Relaxed structures: PtCuAl2

Biaxial strain was applied to PtCuAl2 in the (001) plane. Positive strain is tensile. Indices refer to the conventional cell of the ordered crystal (P2/m). The atoms and the rest of the lattice relaxed, so that the only stress is the imposed one.

PtCuAl2 (P2/m), relaxed in LDA (SIESTA):
{"group": "P2/m", "cell": {"a": 4.386, "b": 2.8, "c": 4.756, "beta": 111.24}, "sites": [["Al", "1a", 0, 0, 0], ["Al", "1f", 0, 0.5, 0.5], ["Cu", "1g", 0.5, 0, 0.5], ["Pt", "1e", 0.5, 0.5, 0]]}

PtCuAl2 (P2/m), -3% biaxial strain in the (001) plane, relaxed in PBEsol (GPAW):
{"group": "P2/m", "cell": {"a": 4.286, "b": 2.746, "c": 4.905, "beta": 109.82}, "sites": [["Al", "1a", 0, 0, 0], ["Al", "1f", 0, 0.5, 0.5], ["Cu", "1g", 0.5, 0, 0.5], ["Pt", "1e", 0.5, 0.5, 0]]}

PtCuAl2 (P2/m), -3% biaxial strain in the (001) plane, relaxed in LDA (SIESTA):
{"group": "P2/m", "cell": {"a": 4.255, "b": 2.715, "c": 4.844, "beta": 109.65}, "sites": [["Al", "1a", 0, 0, 0], ["Al", "1f", 0, 0.5, 0.5], ["Cu", "1g", 0.5, 0, 0.5], ["Pt", "1e", 0.5, 0.5, 0]]}

PtCuAl2 (P2/m), -1.5% biaxial strain in the (001) plane, relaxed in PBEsol (GPAW):
{"group": "P2/m", "cell": {"a": 4.352, "b": 2.789, "c": 4.857, "beta": 110.72}, "sites": [["Al", "1a", 0, 0, 0], ["Al", "1f", 0, 0.5, 0.5], ["Cu", "1g", 0.5, 0, 0.5], ["Pt", "1e", 0.5, 0.5, 0]]}

PtCuAl2 (P2/m), -1.5% biaxial strain in the (001) plane, relaxed in LDA (SIESTA):
{"group": "P2/m", "cell": {"a": 4.321, "b": 2.757, "c": 4.798, "beta": 110.49}, "sites": [["Al", "1a", 0, 0, 0], ["Al", "1f", 0, 0.5, 0.5], ["Cu", "1g", 0.5, 0, 0.5], ["Pt", "1e", 0.5, 0.5, 0]]}

PtCuAl2 (P2/m), +1.5% biaxial strain in the (001) plane, relaxed in PBEsol (GPAW):
{"group": "P2/m", "cell": {"a": 4.484, "b": 2.874, "c": 4.769, "beta": 111.97}, "sites": [["Al", "1a", 0, 0, 0], ["Al", "1f", 0, 0.5, 0.5], ["Cu", "1g", 0.5, 0, 0.5], ["Pt", "1e", 0.5, 0.5, 0]]}

PtCuAl2 (P2/m), +1.5% biaxial strain in the (001) plane, relaxed in LDA (SIESTA):
{"group": "P2/m", "cell": {"a": 4.452, "b": 2.841, "c": 4.718, "beta": 111.84}, "sites": [["Al", "1a", 0, 0, 0], ["Al", "1f", 0, 0.5, 0.5], ["Cu", "1g", 0.5, 0, 0.5], ["Pt", "1e", 0.5, 0.5, 0]]}

PtCuAl2 (P2/m), +3% biaxial strain in the (001) plane, relaxed in PBEsol (GPAW):
{"group": "P2/m", "cell": {"a": 4.551, "b": 2.916, "c": 4.731, "beta": 112.48}, "sites": [["Al", "1a", 0, 0, 0], ["Al", "1f", 0, 0.5, 0.5], ["Cu", "1g", 0.5, 0, 0.5], ["Pt", "1e", 0.5, 0.5, 0]]}

PtCuAl2 (P2/m), +3% biaxial strain in the (001) plane, relaxed in LDA (SIESTA):
{"group": "P2/m", "cell": {"a": 4.518, "b": 2.883, "c": 4.682, "beta": 112.37}, "sites": [["Al", "1a", 0, 0, 0], ["Al", "1f", 0, 0.5, 0.5], ["Cu", "1g", 0.5, 0, 0.5], ["Pt", "1e", 0.5, 0.5, 0]]}

PtCuAl2 (P2/m), +3% biaxial strain in the (001) plane, other dimensions held, relaxed in PBEsol (GPAW):
{"group": "P2/m", "cell": {"a": 4.551, "b": 2.916, "c": 4.83, "beta": 112.0}, "sites": [["Al", "1a", 0, 0, 0], ["Al", "1f", 0, 0.5, 0.5], ["Cu", "1g", 0.5, 0, 0.5], ["Pt", "1e", 0.5, 0.5, 0]]}

PtCuAl2 (P2/m), +3% biaxial strain in the (001) plane, other dimensions held, relaxed in LDA (SIESTA):
{"group": "P2/m", "cell": {"a": 4.518, "b": 2.883, "c": 4.776, "beta": 111.83}, "sites": [["Al", "1a", 0, 0, 0], ["Al", "1f", 0, 0.5, 0.5], ["Cu", "1g", 0.5, 0, 0.5], ["Pt", "1e", 0.5, 0.5, 0]]}
